Crystal record: Be7Nb3Ni4 (Cmcm)

The starting structure is that of Nb3Co4B7 (Cmcm), with Co replaced by Ni, and B replaced by Be.

Method
VASP relaxed the atoms and the lattice in PBE, with PBE PAW potentials (Be, Ni_pv, Nb_pv), a 520 eV cutoff, Gaussian smearing of 0.1 eV and 9×3×9 k-points along the computed cell's own vectors. The spins are collinear and spin–orbit coupling is left out, so no moment has an orbital part. An atom's moment is the part within a sphere round it, so the atoms' moments needn't add up to the cell's.

Computing times, on virtual CPUs of a shared server
Method | k-points | Work | Runs | Total CPU time
PBE (VASP) | 9×3×9 | 1 cell of 28 atoms, relaxed | 5 | 15 h
A total includes any relaxation, mostly from another method's geometry, and further runs for band edges, spin states, other properties or references, whose cells and meshes can differ.

The atoms moved far, or the cell changed much in shape, as it relaxed. So its bonds may not be those of the starting structure. The PBE formation energy is against the pure elements, each relaxed by the same method, and has no fitted corrections. In a test on known compounds, such values lay typically 0.05 eV per atom from measured enthalpies, and over 0.18 in one case of ten. It doesn't show whether the crystal is stable against other compounds.

Structure
The crystal is orthorhombic, Cmcm (No. 63), with a = 2.967 Å, b = 20.471 Å, c = 10.065 Å. These and the sites are of the conventional cell, and the computed one has 28 atoms.

Element | Site | Position | Spin moment in PBE (μB)
Be | 4c | 0, 0.0470, 1/4 | 0.00
Be | 8f | 0, 0.1134, 0.6448 | 0.00
Be | 8f | 0, 0.7120, 0.1405 | 0.00
Be | 8f | 0, 0.0160, 0.5932 | 0.00
Ni | 4c | 0, 0.4557, 1/4 | 0.00
Ni | 4c | 0, 0.1546, 1/4 | 0.00
Ni | 8f | 0, 0.1977, 0.5092 | 0.00
Nb | 4c | 0, 0.2991, 1/4 | 0.00
Nb | 8f | 0, 0.5864, 0.0577 | 0.00

Results
Property | Method and value
Net spin moment of the 28-atom cell | PBE gives 0.00 μB
Formation energy | PBE gives −0.233 eV/atom
Volume | PBE gives 10.92 Å³ per atom

In PBE the state given has no atom with a moment of 0.1 μB or more, and no gap or one of under 0.1 eV. Its spins started with sizes of 1.5 μB on Ni. The crystal was first relaxed from a start with parallel spins, and two other patterns of signs were then tried at that geometry. Both ended with much the same moments as the first. An order that wasn't tried may lie lower. The relaxation kept the symmetry of the atoms and their starting spins. Any distortions of under 0.02 Å were then averaged out.